Trigonal Co2NF from first principles

The starting structure is that of ZnO (F-43m), with Zn replaced by Co and O replaced by equal parts of N and F in one ordered arrangement.

We optimised the atoms and lattice with plane-wave PBEsol in VASP, keeping the symmetry. We then ran PBE+U (GPAW; U = 3.3 eV on Co 3d, U = 6.2 eV on Ni 3d) and r2SCAN (VASP) on the result.

Computing times, on virtual CPUs of a shared server
Method | k-points | One run
PBEsol (VASP) | 14×14×14 | not given
PBE+U (GPAW) | 14×14×14 | 20 min on 4 CPUs
r2SCAN (VASP) | 14×14×14 | not given
One run is the wall time to compute the 4-atom cell from scratch, at fixed geometry with those k-points, plus any analysis of its bands, orbitals and charges, which differs between methods.

A machine-learned potential finds that this structure, once disturbed, distorts and gains at least 7 meV per atom. The density of states is a broadened average over interpolated bands, and can be 20% or more from the value at the Fermi level itself. The orbitals' densities at the program's own Fermi level add up to more than the PBEsol density of states. Two such values in three are over 10% too low, and some by half. The Fermi velocity is from interpolated bands, which at times puts it 10 to 20% too low. Bulk Co2NF was computed with parallel spins. At its relaxed geometry under PBEsol, the lower of two antiparallel starts ends within 15 meV per magnetic atom, so the true order is left open.

The crystal is trigonal (R3m). Its primitive cell in POSCAR format:
Co2NF
1.0
-2.9668 0 0
1.4834 -2.5694 0
1.4834 0.8565 5.65
N F Co
1 1 2
Direct
0.2526 0.1263 0.379
0.2346 0.6173 0.852
0.0446 0.0223 0.0669
0.9681 0.4841 0.4522

Property | Method and value
Formation energy (eV/atom) | PBEsol gives −0.446
Spin moment per atom (μB) | PBEsol gives 0.47, PBE+U gives 0.76, r2SCAN gives 0.64
Volume per atom (Å³) | PBEsol gives 10.77
Density of states at E_F (states/eV per atom) | PBEsol gives 0.44, PBE+U gives 0.32, r2SCAN gives 0.31
Mean Fermi velocity (10⁵ m/s) | PBEsol gives 2.2, PBE+U gives 3.2, r2SCAN gives 2.9

It has no band gap in PBEsol, and the states at the Fermi level are mainly Co d. In GPAW, PBEsol gives a formation energy of −0.380 eV/atom. The machine-learned potential SevenNet-l3i5 has no result, as it relaxes the parent to another structure.